Computed properties of Ge3SnSeTe3 (R3m)

This crystal was built from Pb3SnSeTe3 (R3m; itself made from PbTe by substitution) by replacing Pb by Mg, then replacing Mg by Ge.

How was it computed?
We optimised the atoms and lattice with plane-wave r2SCAN in our DFT code, keeping the symmetry. We then ran the hybrid HSE06 (our DFT code) and the hybrid r2SCAN0+SOC (our DFT code) on the result. For comparison we relaxed it with PBEsol (our DFT code).

Computing times, on virtual CPUs of a shared AMD EPYC server
Method | k-points | One run
r2SCAN (our DFT code) | 10×10×10 | 3.3 min on 2 CPUs
r2SCAN (VASP) | 10×10×10 | not given
PBEsol (our DFT code) | 10×10×10 | 3.6 min on 1 CPU
r2SCAN-L (VASP) | 10×10×10 | not given
r2SCAN0+SOC (our DFT code) | 6×6×6 | 8.3 min on 16 CPUs
HSE06 (our DFT code) | 10×10×10 | 4.3 min on 16 CPUs
One run is the wall time to compute the 8-atom cell from scratch, at fixed geometry with those k-points, plus any analysis of its bands, orbitals and charges, which differs between methods.

r2SCAN0 is a global hybrid on r2SCAN. r2SCAN0 typically makes a semiconductor's gap 0.7 eV too wide.

Where are the atoms?
The crystal is trigonal, R3m (No. 160, hexagonal axes), with a = 4.194 Å, c = 44.328 Å. Its sites are Se 3a (0, 0, 0.7519); Sn 3a (0, 0, 0.1175); Te 3a (0, 0, 0.0048), 3a (0, 0, 0.2553), 3a (0, 0, 0.5061); Ge 3a (0, 0, 0.6213), 3a (0, 0, 0.8722), 3a (0, 0, 0.3709). Sn has 3 Se at 2.81 Å.

What does the calculation predict?
Property | Method and value
Band gap (eV) | r2SCAN gives 0.59, HSE06 gives 0.74, PBEsol gives 0.38, r2SCAN0+SOC gives 1.18
Formation energy (eV/atom) | r2SCAN gives −0.120, PBEsol gives −0.179
Volume per atom (Å³) | r2SCAN gives 28.14, PBEsol gives 26.25
Harmonic-mean electron mass (m_e) | r2SCAN gives 0.227, HSE06 gives 0.213
Harmonic-mean hole mass (m_e) | r2SCAN gives 0.19, HSE06 gives 0.19
Highest TO phonon at Γ (cm⁻¹) | PBEsol gives 172

In r2SCAN the gap is indirect; the conduction edge is mainly Ge p and Sn p.

What is known of its stability?
The polar vibrations of monochalcogenides of Ge, Sn or Pb are sensitive to the pseudopotential, the basis and, with a narrow gap or none, the k-mesh. Under one functional, two programs can differ on them by tens of cm⁻¹, and even on whether the cell is stable, so a difference between methods needn't come from the functional. At 0 K, PBEsol finds no imaginary vibration at the zone centre.